Crystal record: SnTaVS6 (P-31m)

This crystal was modelled from SnTaVS6 (P312; itself made from SnS2 by substitution) by rearranging the V and Ta atoms into a pattern of space group P-31m.

Method
VASP relaxed the cell in rev-vdW-DF2, with PBE PAW potentials (S, V_sv, Sn_d, Ta_pv), a 500 eV cutoff, Gaussian smearing of 0.1 eV. That geometry also served for the hybrid HSE06+D3(BJ) (VASP).

Computing times, on virtual CPUs of a shared Intel Xeon server
Method | k-points | One run
rev-vdW-DF2 (VASP) | 6×6×3 | not given
r2SCAN+D3(BJ) (GPAW) | 6×6×3 | 51 min on 8 CPUs
TM (VASP) | 6×6×3 | not given
HSE06+D3(BJ) (VASP) | 4×4×2 | not given
HSE12s (VASP) | 4×4×2 | not given
PBEsol+DMFT (w2dynamics) | 6×6×4 | not given
One run is the wall time to compute the 18-atom cell from scratch, at fixed geometry with those k-points, plus any analysis of its bands, orbitals and charges, which differs between methods. DMFT's k-points and times are for primitive cells, which can have fewer atoms, and one run covers its bands and all the iterations of its loop.

A machine-learned potential finds that this structure, once disturbed, distorts and gains at least 6 meV per atom. The formation energy's elemental references include the S8 molecule. The density of states is a broadened average over interpolated bands, and can be 20% or more from the value at the Fermi level itself. Bulk SnTaVS6 (P-31m order) was computed with parallel spins. At its relaxed geometry under rev-vdW-DF2, one antiparallel start ends about 15 meV per magnetic atom lower, so the moment, gap and stability given are not the ground state's. The k-mesh alone can make changes of about 3% in the density of states, so its trend here is hardly resolved.

Structure
The crystal is trigonal (P-31m). Its primitive cell in POSCAR format:
SnTaVS6
1.0
6.2092 0 0
-3.1046 5.3773 0
0 0 11.0441
S V Ta Sn
12 2 2 2
Direct
0.9642 0.3052 0.1218
0.9677 0.3086 0.6322
0.3295 0.3086 0.3678
0.3295 0.3052 0.8782
0.6948 0.6705 0.1218
0.6914 0.6705 0.6322
0.9677 0.6705 0.3678
0.9642 0.6705 0.8782
0.3295 0.0358 0.1218
0.3295 0.0323 0.6322
0.6914 0.0323 0.3678
0.6948 0.0358 0.8782
0.6629 0.3371 0
0.9962 0.0038 0
0.6629 0.3371 0.5
0.9962 0.0038 0.5
0.3295 0.6705 0
0.3295 0.6705 0.5

Properties
Property | Method and value
Formation energy (eV/atom) | rev-vdW-DF2 gives −0.816
Spin moment per atom (μB) | rev-vdW-DF2 gives 0.06, HSE06+D3(BJ) gives 0.15
Volume per atom (Å³) | rev-vdW-DF2 gives 20.49
Density of states within 0.4 eV of E_F (states/eV per atom) | rev-vdW-DF2 gives 0.47

It has no band gap in rev-vdW-DF2, and the states at the Fermi level are mainly V d and S p. Dynamical mean-field theory (PBEsol+DMFT in w2dynamics; U = 4.9 eV and J = 0.64 eV on V d; a static U of 3 eV on S p) describes the paramagnet at 600 K. Such results depend on U and J, and some true Mott insulators stay metals. The paramagnet is a Fermi liquid. It has a mass enhancement of 1.7 and unscreened d moments of up to 0.8 μB.

Stability
In rev-vdW-DF2 another ordering, of space group P312, lies 12 meV/atom lower.